Relaxed structures: ZrTiO4

In ZrTiO4, one Zr atom in 4 was replaced by Y, Hf or Bi. All runs used one cell of 24 atoms, in which the atoms and the lattice relaxed.

ZrTiO4 (P2/c), relaxed in r2SCAN (VASP):
{"group": "P2/c", "cell": {"a": 4.908, "b": 5.186, "c": 5.054, "beta": 97.45}, "sites": [["O", "4g", 0.2443, 0.4362, 0.5056], ["O", "4g", 0.2613, 0.0768, 0.9082], ["Ti", "2e", 0, 0.3061, 0.75], ["Zr", "2f", 0.5, 0.2363, 0.25]]}

Y substituting for Zr in ZrTiO4 (P2/c), 1 in 4, spin-polarized, relaxed in r2SCAN (VASP):
24
Lattice="-4.6168 0 4.8046 4.9238 -5.2149 0.3044 4.9238 5.2149 0.3044" pbc="T T T"
O 4.958 -2.282 0.385
O 2.515 2.233 0.36
O 2.542 -2.835 0.451
O 4.867 2.958 0.491
O 0.101 0.428 0.657
O 4.978 0.32 1.036
Zr 1.332 -1.238 1.517
Ti 3.78 -3.595 1.686
Ti 3.78 1.568 1.686
Zr 6.229 -1.238 1.855
O 2.583 0.32 2.336
O 2.536 -4.786 2.411
O 0.095 2.379 2.617
O 2.694 2.958 2.881
O 2.603 -2.282 2.987
O 5.046 2.233 3.012
O 0.18 -0.428 3.119
O 5.199 -0.403 3.568
Ti -0.983 -1.596 3.912
Zr 1.472 -3.955 4.088
Y 1.472 1.242 4.088
Ti 3.927 -1.596 4.265
O -2.255 -0.403 4.608
O 2.765 -0.428 5.058

Y substituting for Zr in ZrTiO4 (P2/c), 1 in 4, spin-polarized, relaxed in PBEsol (VASP):
24
Lattice="-4.5881 0 4.7806 4.9064 -5.1662 0.3155 4.9064 5.1662 0.3155" pbc="T T T"
O 4.937 -2.283 0.378
O 2.487 2.235 0.399
O 2.524 -2.797 0.471
O 4.847 2.915 0.48
O 0.108 0.407 0.671
O 4.962 0.3 1.048
Zr 1.32 -1.23 1.523
Ti 3.771 -3.567 1.691
Ti 3.771 1.55 1.691
Zr 6.221 -1.23 1.859
O 2.579 0.3 2.334
O 2.527 -4.76 2.395
O 0.111 2.369 2.595
O 2.694 2.915 2.901
O 2.605 -2.283 3.004
O 5.054 2.235 2.983
O 0.19 -0.405 3.126
O 5.191 -0.383 3.577
Ti -0.972 -1.573 3.905
Zr 1.477 -3.922 4.081
Y 1.477 1.235 4.081
Ti 3.925 -1.573 4.257
O -2.238 -0.383 4.585
O 2.763 -0.405 5.036

Hf substituting for Zr in ZrTiO4 (P2/c), 1 in 4, relaxed in r2SCAN (VASP):
24
Lattice="-4.571 0 4.7185 4.8911 -5.1769 0.3143 4.8911 5.1769 0.3143" pbc="T T T"
O 2.485 2.265 0.368
O 4.867 -2.259 0.468
O 4.882 2.914 0.453
O 0.092 0.392 0.64
O 7.372 2.244 0.666
O 4.995 0.408 0.945
Zr 1.311 -1.223 1.519
Ti 3.76 -3.593 1.672
Ti 3.76 1.576 1.672
Zr 6.209 -1.223 1.825
O 2.536 -4.785 2.39
O 2.524 0.408 2.399
O 0.147 2.244 2.678
O 2.652 -2.259 2.875
O 2.638 2.914 2.89
O 5.034 2.265 2.976
O 0.266 -0.391 3.173
O 5.143 -0.392 3.464
Ti -0.974 -1.582 3.873
Zr 1.474 -3.954 4.031
Hf 1.474 1.223 4.031
Ti 3.923 -1.582 4.189
O -2.194 -0.392 4.598
O 2.683 -0.391 4.89

Hf substituting for Zr in ZrTiO4 (P2/c), 1 in 4, relaxed in PBEsol (VASP):
24
Lattice="-4.5429 0 4.6931 4.8842 -5.1111 0.3351 4.8842 5.1111 0.3351" pbc="T T T"
O 4.872 -2.262 0.447
O 2.475 2.267 0.417
O 4.885 2.843 0.432
O 0.096 0.356 0.658
O 7.354 2.25 0.741
O 4.991 0.37 0.988
Zr 1.317 -1.211 1.52
Ti 3.761 -3.549 1.686
Ti 3.761 1.556 1.686
Zr 6.204 -1.211 1.851
O 2.53 0.37 2.384
O 0.167 2.25 2.631
O 7.425 0.356 2.713
O 2.649 -2.262 2.925
O 2.636 2.843 2.94
O 5.046 2.267 2.955
O 0.279 -0.356 3.188
O 5.15 -0.357 3.504
Ti -0.954 -1.561 3.864
Zr 1.489 -3.901 4.033
Hf 1.489 1.214 4.033
Ti 3.932 -1.561 4.201
O -2.172 -0.357 4.561
O 2.7 -0.356 4.877

Bi substituting for Zr in ZrTiO4 (P2/c), 1 in 4, relaxed in r2SCAN (VASP):
24
Lattice="-4.6303 0 4.8157 4.8936 -5.3996 0.2621 4.8936 5.3996 0.2621" pbc="T T T"
O 2.575 2.22 0.161
O 4.872 -2.267 0.51
O 0.116 0.527 0.645
O 7.424 2.379 0.553
O 4.792 3.17 0.588
O 4.93 0.451 0.989
Zr 1.361 -1.239 1.423
Ti 3.745 -3.726 1.645
Ti 3.745 1.75 1.645
Zr 6.13 -1.239 1.868
O 2.56 0.451 2.302
O 2.481 -4.873 2.384
O 0.066 2.379 2.737
O 2.699 3.17 2.703
O 2.619 -2.267 2.781
O 0.22 -0.548 3.096
O 4.916 2.22 3.13
O 5.114 -0.497 3.501
Ti -0.984 -1.697 3.899
Zr 1.43 -4.152 4.053
Bi 1.43 1.127 4.053
Ti 3.844 -1.697 4.207
O -2.253 -0.497 4.606
O 2.64 -0.548 5.01

Bi substituting for Zr in ZrTiO4 (P2/c), 1 in 4, relaxed in PBEsol (VASP):
24
Lattice="-4.5931 0 4.7515 4.904 -5.2771 0.3065 4.904 5.2771 0.3065" pbc="T T T"
O 2.519 2.243 0.292
O 2.535 -2.919 0.384
O 4.91 -2.272 0.471
O 4.827 3.042 0.542
O 0.119 0.458 0.648
O 4.942 0.379 1.027
Zr 1.348 -1.249 1.461
Ti 3.767 -3.67 1.673
Ti 3.767 1.684 1.673
Zr 6.186 -1.249 1.885
O 2.592 0.379 2.319
O 2.51 -4.819 2.391
O 0.095 2.358 2.656
O 2.706 3.042 2.804
O 2.623 -2.272 2.875
O 0.227 -0.472 3.089
O 5.015 2.243 3.054
O 5.165 -0.445 3.524
Ti -0.953 -1.629 3.888
Zr 1.47 -4.018 4.049
Bi 1.47 1.176 4.049
Ti 3.894 -1.629 4.21
O -2.225 -0.445 4.573
O 2.713 -0.472 5.008
